Relaxed structures: MgBi4O8

In MgBi4O8, every Bi atom was replaced by P, As or Sb. Each began in the structure of MgBi4O8, and the atoms and the lattice relaxed within its symmetry.

MgBi4O8 (P-1), relaxed in HSE06 (VASP):
{"group": "P-1", "cell": {"a": 6.25, "b": 6.27, "c": 6.47, "alpha": 112.42, "beta": 110.13, "gamma": 104.3}, "sites": [["Bi", "1a", 0, 0, 0], ["Bi", "1g", 0, 0.5, 0.5], ["Bi", "2i", 0.498, 0.6999, 0.2725], ["Mg", "1d", 0.5, 0, 0], ["O", "2i", 0.1532, 0.9521, 0.7498], ["O", "2i", 0.1852, 0.4142, 0.2303], ["O", "2i", 0.3316, 0.9966, 0.2293], ["O", "2i", 0.3607, 0.5982, 0.8652]]}

MgBi4O8 (P-1), relaxed in PBEsol (VASP):
{"group": "P-1", "cell": {"a": 6.245, "b": 6.29, "c": 6.388, "alpha": 110.25, "beta": 111.51, "gamma": 105.12}, "sites": [["Bi", "1a", 0, 0, 0], ["Bi", "1f", 0.5, 0, 0.5], ["Bi", "2i", 0.2929, 0.4853, 0.7137], ["Mg", "1c", 0, 0.5, 0], ["O", "2i", 0.008, 0.6646, 0.765], ["O", "2i", 0.0435, 0.8434, 0.256], ["O", "2i", 0.3993, 0.6407, 0.1345], ["O", "2i", 0.4153, 0.1956, 0.2444]]}

MgBi4O8 (P-1), relaxed in r2SCAN+D3(BJ) (VASP):
{"group": "P-1", "cell": {"a": 6.219, "b": 6.262, "c": 6.38, "alpha": 110.64, "beta": 111.08, "gamma": 105.18}, "sites": [["Bi", "1a", 0, 0, 0], ["Bi", "1f", 0.5, 0, 0.5], ["Bi", "2i", 0.2917, 0.4821, 0.7129], ["Mg", "1c", 0, 0.5, 0], ["O", "2i", 0.0077, 0.6613, 0.7654], ["O", "2i", 0.0435, 0.8458, 0.2569], ["O", "2i", 0.3961, 0.6387, 0.1314], ["O", "2i", 0.4151, 0.1936, 0.2417]]}

MgP4O8 (P-1), unstable to distortion according to a learned potential, relaxed in HSE06 (VASP):
{"group": "P-1", "cell": {"a": 5.724, "b": 5.787, "c": 6.234, "alpha": 64.72, "beta": 72.94, "gamma": 70.15}, "sites": [["Mg", "1d", 0.5, 0, 0], ["O", "2i", 0.1503, 0.2687, 0.8737], ["O", "2i", 0.1593, 0.8379, 0.751], ["O", "2i", 0.2222, 0.8239, 0.1335], ["O", "2i", 0.4154, 0.0693, 0.3347], ["P", "1a", 0, 0, 0], ["P", "1c", 0, 0.5, 0], ["P", "2i", 0.4242, 0.7894, 0.5852]]}

MgP4O8 (P-1), unstable to distortion according to a learned potential, relaxed in PBEsol (VASP):
{"group": "P-1", "cell": {"a": 5.68, "b": 5.801, "c": 6.153, "alpha": 61.93, "beta": 73.94, "gamma": 68.83}, "sites": [["Mg", "1d", 0.5, 0, 0], ["O", "2i", 0.1494, 0.2683, 0.8618], ["O", "2i", 0.1631, 0.8238, 0.7551], ["O", "2i", 0.2284, 0.811, 0.1516], ["O", "2i", 0.4059, 0.088, 0.3256], ["P", "1a", 0, 0, 0], ["P", "1c", 0, 0.5, 0], ["P", "2i", 0.4294, 0.7808, 0.5829]]}

MgP4O8 (P-1), unstable to distortion according to a learned potential, relaxed in r2SCAN (VASP):
{"group": "P-1", "cell": {"a": 5.7, "b": 5.834, "c": 6.182, "alpha": 63.05, "beta": 73.94, "gamma": 69.59}, "sites": [["Mg", "1d", 0.5, 0, 0], ["O", "2i", 0.1479, 0.2692, 0.8697], ["O", "2i", 0.16, 0.8341, 0.7462], ["O", "2i", 0.2256, 0.8184, 0.1408], ["O", "2i", 0.4154, 0.074, 0.3273], ["P", "1a", 0, 0, 0], ["P", "1c", 0, 0.5, 0], ["P", "2i", 0.4268, 0.7855, 0.5864]]}

MgP4O8 (P-1), unstable to distortion according to a learned potential, relaxed in r2SCAN+D3(BJ) (VASP):
{"group": "P-1", "cell": {"a": 5.667, "b": 5.8, "c": 6.105, "alpha": 62.25, "beta": 74.27, "gamma": 68.86}, "sites": [["Mg", "1d", 0.5, 0, 0], ["O", "2i", 0.1468, 0.2704, 0.8641], ["O", "2i", 0.1587, 0.835, 0.7466], ["O", "2i", 0.2297, 0.813, 0.1463], ["O", "2i", 0.4109, 0.0834, 0.3239], ["P", "1a", 0, 0, 0], ["P", "1c", 0, 0.5, 0], ["P", "2i", 0.4261, 0.7845, 0.5847]]}

MgSb4O8 (P-1), unstable to distortion according to a learned potential, relaxed in HSE06 (VASP):
{"group": "P-1", "cell": {"a": 6.04, "b": 6.041, "c": 6.478, "alpha": 108.66, "beta": 114.31, "gamma": 102.32}, "sites": [["Mg", "1c", 0, 0.5, 0], ["O", "2i", 0.012, 0.6907, 0.7919], ["O", "2i", 0.0589, 0.8544, 0.2459], ["O", "2i", 0.4116, 0.1704, 0.2071], ["O", "2i", 0.4131, 0.6369, 0.1299], ["Sb", "1a", 0, 0, 0], ["Sb", "1f", 0.5, 0, 0.5], ["Sb", "2i", 0.31, 0.5366, 0.7534]]}

MgSb4O8 (P-1), unstable to distortion according to a learned potential, relaxed in PBEsol (VASP):
{"group": "P-1", "cell": {"a": 6.048, "b": 6.058, "c": 6.383, "alpha": 113.3, "beta": 109.62, "gamma": 103.14}, "sites": [["Mg", "1c", 0, 0.5, 0], ["O", "2i", 0.1949, 0.961, 0.7818], ["O", "2i", 0.1969, 0.3938, 0.2494], ["O", "2i", 0.2288, 0.9, 0.2182], ["O", "2i", 0.2781, 0.508, 0.8672], ["Sb", "1a", 0, 0, 0], ["Sb", "1g", 0, 0.5, 0.5], ["Sb", "2i", 0.4341, 0.2208, 0.7392]]}

MgSb4O8 (P-1), unstable to distortion according to a learned potential, relaxed in r2SCAN (VASP):
{"group": "P-1", "cell": {"a": 6.016, "b": 6.042, "c": 6.456, "alpha": 109.65, "beta": 113.35, "gamma": 102.41}, "sites": [["Mg", "1c", 0, 0.5, 0], ["O", "2i", 0.0134, 0.685, 0.7895], ["O", "2i", 0.056, 0.8576, 0.2468], ["O", "2i", 0.4084, 0.6362, 0.1277], ["O", "2i", 0.4112, 0.1717, 0.2076], ["Sb", "1a", 0, 0, 0], ["Sb", "1f", 0.5, 0, 0.5], ["Sb", "2i", 0.3098, 0.5295, 0.7481]]}

MgSb4O8 (P-1), unstable to distortion according to a learned potential, relaxed in r2SCAN+D3(BJ) (VASP):
{"group": "P-1", "cell": {"a": 5.978, "b": 6.022, "c": 6.399, "alpha": 112.87, "beta": 109.98, "gamma": 102.7}, "sites": [["Mg", "1c", 0, 0.5, 0], ["O", "2i", 0.1948, 0.3883, 0.2479], ["O", "2i", 0.2016, 0.9645, 0.7902], ["O", "2i", 0.2277, 0.8947, 0.2135], ["O", "2i", 0.2794, 0.5105, 0.8728], ["Sb", "1a", 0, 0, 0], ["Sb", "1g", 0, 0.5, 0.5], ["Sb", "2i", 0.435, 0.2207, 0.7429]]}

MgSb4O8 (P-1), held on the lattice of MgBi4O8, relaxed in HSE06 (VASP):
{"group": "P-1", "cell": {"a": 6.25, "b": 6.271, "c": 6.469, "alpha": 112.42, "beta": 110.08, "gamma": 104.35}, "sites": [["Mg", "1d", 0.5, 0, 0], ["O", "2i", 0.1358, 0.9287, 0.7506], ["O", "2i", 0.1804, 0.405, 0.2069], ["O", "2i", 0.3084, 0.9822, 0.207], ["O", "2i", 0.3613, 0.5841, 0.8647], ["Sb", "1a", 0, 0, 0], ["Sb", "1g", 0, 0.5, 0.5], ["Sb", "2i", 0.4626, 0.6802, 0.2421]]}

MgSb4O8 (P-1), held on the lattice of MgBi4O8, relaxed in PBEsol (VASP):
{"group": "P-1", "cell": {"a": 6.245, "b": 6.29, "c": 6.388, "alpha": 110.25, "beta": 111.51, "gamma": 105.13}, "sites": [["Mg", "1c", 0, 0.5, 0], ["O", "2i", 0.0187, 0.6881, 0.7849], ["O", "2i", 0.0629, 0.8593, 0.2497], ["O", "2i", 0.4069, 0.1851, 0.2189], ["O", "2i", 0.4139, 0.64, 0.1379], ["Sb", "1a", 0, 0, 0], ["Sb", "1f", 0.5, 0, 0.5], ["Sb", "2i", 0.3147, 0.5255, 0.7465]]}

MgSb4O8 (P-1), held on the lattice of MgBi4O8, relaxed in r2SCAN+D3(BJ) (VASP):
{"group": "P-1", "cell": {"a": 6.218, "b": 6.261, "c": 6.381, "alpha": 110.66, "beta": 111.08, "gamma": 105.16}, "sites": [["Mg", "1c", 0, 0.5, 0], ["O", "2i", 0.0226, 0.688, 0.7896], ["O", "2i", 0.064, 0.8638, 0.2498], ["O", "2i", 0.4046, 0.1839, 0.2116], ["O", "2i", 0.4102, 0.6381, 0.1338], ["Sb", "1a", 0, 0, 0], ["Sb", "1f", 0.5, 0, 0.5], ["Sb", "2i", 0.3154, 0.5268, 0.7488]]}
